Y2Al2InN5 (C2/m)

This crystal was modelled from Y2Sc2InN5 (C2/m; itself made from ScN by substitution) by replacing Sc by Al.

Method
We optimised the atoms and lattice with plane-wave r2SCAN, keeping the symmetry. We then ran the hybrid HSE06+D3(BJ)-ATM on the result. For comparison we relaxed it with PBEsol.

Computing times, on virtual CPUs of a shared Intel Xeon (Granite Rapids) server
Method | k-points | One run
r2SCAN | 8×8×8 | 2.8 min on 2 CPUs
PBEsol | 8×8×8 | 1.9 min on 1 CPU
HSE06+D3(BJ)-ATM | 4×4×4 | 4.7 min on 1 CPU
One run is the wall time to compute the 10-atom cell from scratch, at fixed geometry with those k-points, plus any analysis of its bands, orbitals and charges, which differs between methods.

Properties
Property | Method and value
Band gap (eV) | r2SCAN gives 1.68, HSE06+D3(BJ)-ATM gives 2.31, PBEsol gives 1.18
Formation energy (eV/atom) | r2SCAN gives −1.139, PBEsol gives −1.058
Volume per atom (Å³) | r2SCAN gives 11.83, PBEsol gives 11.68
Bulk modulus (GPa) | PBEsol gives 181
Harmonic-mean electron mass (m_e) | r2SCAN gives 0.459, PBEsol gives 0.432
Harmonic-mean hole mass (m_e) | r2SCAN gives 0.58, PBEsol gives 0.52

In r2SCAN the gap is indirect; the valence edge is mainly N p; the conduction edge is mainly Y d.

Stability
At 0 K, r2SCAN finds it unstable, with imaginary vibration at the zone centre (down to 170i cm⁻¹).

Structure
data_Y2Al2InN5
_symmetry_space_group_name_H-M 'C2/m'
_symmetry_Int_Tables_number 12
_cell_length_a 10.76
_cell_length_b 3.208
_cell_length_c 7.872
_cell_angle_alpha 90
_cell_angle_beta 119.49
_cell_angle_gamma 90
loop_
_atom_site_label
_atom_site_fract_x
_atom_site_fract_y
_atom_site_fract_z
N1 0 0 0
N2 0.2077 0 0.7801
N3 0.3779 0 0.5915
Al1 0.2121 0 0.3209
Y1 0.4066 0 0.1096
In1 0 0 0.5

Y has 6 N at 2.28 to 2.43 Å; Al has 6 N at 1.99 to 2.43 Å; In has 6 N at 2.24 to 2.40 Å.